Relaxed structures: Hf2Ta3C5

Films of Hf2Ta3C5 with (010) faces were cut to different thicknesses. Each has the bulk's composition, and bare surfaces. The in-plane lattice was held at the bulk's, and all atoms relaxed.

The (010) surface of Hf2Ta3C5 (Immm), 4.5 Å film, relaxed in PBEsol:
20
Lattice="15.9121 0 0 0 3.1817 0 0 0 15.2513" pbc="T T F"
C 6.396 0 6.427
C 9.516 0 6.427
C 0 0 6.523
C 3.103 0 6.503
C 12.809 0 6.503
Hf 4.737 1.591 6.505
Hf 11.175 1.591 6.505
Ta 7.956 1.591 6.575
Ta 1.55 1.591 6.689
Ta 14.362 1.591 6.689
Ta 6.406 0 8.562
Ta 9.506 0 8.562
Ta 0 0 8.676
Hf 3.219 0 8.747
Hf 12.693 0 8.747
C 4.853 1.591 8.748
C 7.956 1.591 8.729
C 11.059 1.591 8.748
C 1.56 1.591 8.824
C 14.352 1.591 8.824

The (010) surface of Hf2Ta3C5 (Immm), 6.8 Å film, relaxed in PBEsol:
30
Lattice="15.9121 0 0 0 3.1817 0 0 0 17.5026" pbc="T T F"
C 3.105 0 6.438
C 12.808 0 6.438
C 0 0 6.475
C 6.409 0 6.476
C 9.503 0 6.476
Hf 4.767 1.591 6.538
Hf 11.145 1.591 6.538
Ta 1.562 1.591 6.669
Ta 7.956 1.591 6.688
Ta 14.35 1.591 6.669
Ta 0 0 8.751
Hf 3.205 0 8.751
Ta 6.37 0 8.751
Ta 9.542 0 8.751
Hf 12.707 0 8.751
C 1.563 1.591 8.751
C 4.821 1.591 8.751
C 7.956 1.591 8.751
C 11.092 1.591 8.751
C 14.349 1.591 8.751
Ta 1.562 1.591 10.834
Ta 7.956 1.591 10.815
Ta 14.35 1.591 10.834
C 0 0 11.028
C 6.409 0 11.026
C 9.503 0 11.026
Hf 4.767 1.591 10.965
Hf 11.145 1.591 10.965
C 3.105 0 11.064
C 12.808 0 11.064

The (010) surface of Hf2Ta3C5 (Immm), 9.0 Å film, relaxed in PBEsol:
40
Lattice="15.9121 0 0 0 3.1817 0 0 0 19.7539" pbc="T T F"
C 3.098 0 6.442
C 12.814 0 6.442
C 0 0 6.516
C 6.414 0 6.481
C 9.498 0 6.481
Hf 4.764 1.591 6.518
Hf 11.148 1.591 6.518
Ta 1.558 1.591 6.676
Ta 7.956 1.591 6.673
Ta 14.354 1.591 6.676
C 1.561 1.591 8.734
C 4.818 1.591 8.69
C 7.956 1.591 8.714
C 11.094 1.591 8.69
C 14.351 1.591 8.734
Hf 3.195 0 8.783
Ta 6.366 0 8.792
Ta 9.546 0 8.792
Hf 12.717 0 8.783
Ta 0 0 8.851
Ta 7.956 1.591 10.903
C 0 0 11.04
C 6.395 0 11.02
C 9.517 0 11.02
Ta 1.59 1.591 10.962
Hf 4.761 1.591 10.971
Hf 11.151 1.591 10.971
Ta 14.322 1.591 10.962
C 3.138 0 11.063
C 12.774 0 11.063
Ta 0 0 13.081
Ta 6.398 0 13.078
Ta 9.514 0 13.078
Hf 3.192 0 13.236
Hf 12.72 0 13.236
C 7.956 1.591 13.238
C 1.542 1.591 13.273
C 4.858 1.591 13.312
C 11.054 1.591 13.312
C 14.37 1.591 13.273
